Relaxed structures: TiHf2NbO8

In TiHf2NbO8, every Ti atom was replaced by Sc, V, Lu or Ir. Each began in the structure of TiHf2NbO8, and the atoms and the lattice relaxed within its symmetry.

VHf2NbO8 (Cmm2), spin-polarized, relaxed in LDA (VASP):
{"group": "Cmm2", "cell": {"a": 6.629, "b": 6.661, "c": 6.166}, "sites": [["Hf", "2a", 0, 0, 0.7498], ["Hf", "2b", 0, 0.5, 0.0008], ["Nb", "2b", 0, 0.5, 0.4889], ["O", "4d", 0.1932, 0, 0.0096], ["O", "4d", 0.199, 0, 0.4899], ["O", "4e", 0, 0.2988, 0.2622], ["O", "4e", 0, 0.3072, 0.7432], ["V", "2a", 0, 0, 0.2506]]}

LuHf2NbO8 (Cmm2), held on the lattice of TiHf2NbO8, relaxed in LDA (VASP):
{"group": "Cmm2", "cell": {"a": 6.65, "b": 6.697, "c": 6.182}, "sites": [["Hf", "2a", 0, 0, 0.7516], ["Hf", "2b", 0, 0.5, 0.9978], ["Lu", "2a", 0, 0, 0.2513], ["Nb", "2b", 0, 0.5, 0.4974], ["O", "4d", 0.2013, 0, 0.9892], ["O", "4d", 0.2099, 0, 0.5128], ["O", "4e", 0, 0.3051, 0.7405], ["O", "4e", 0, 0.3139, 0.2586]]}
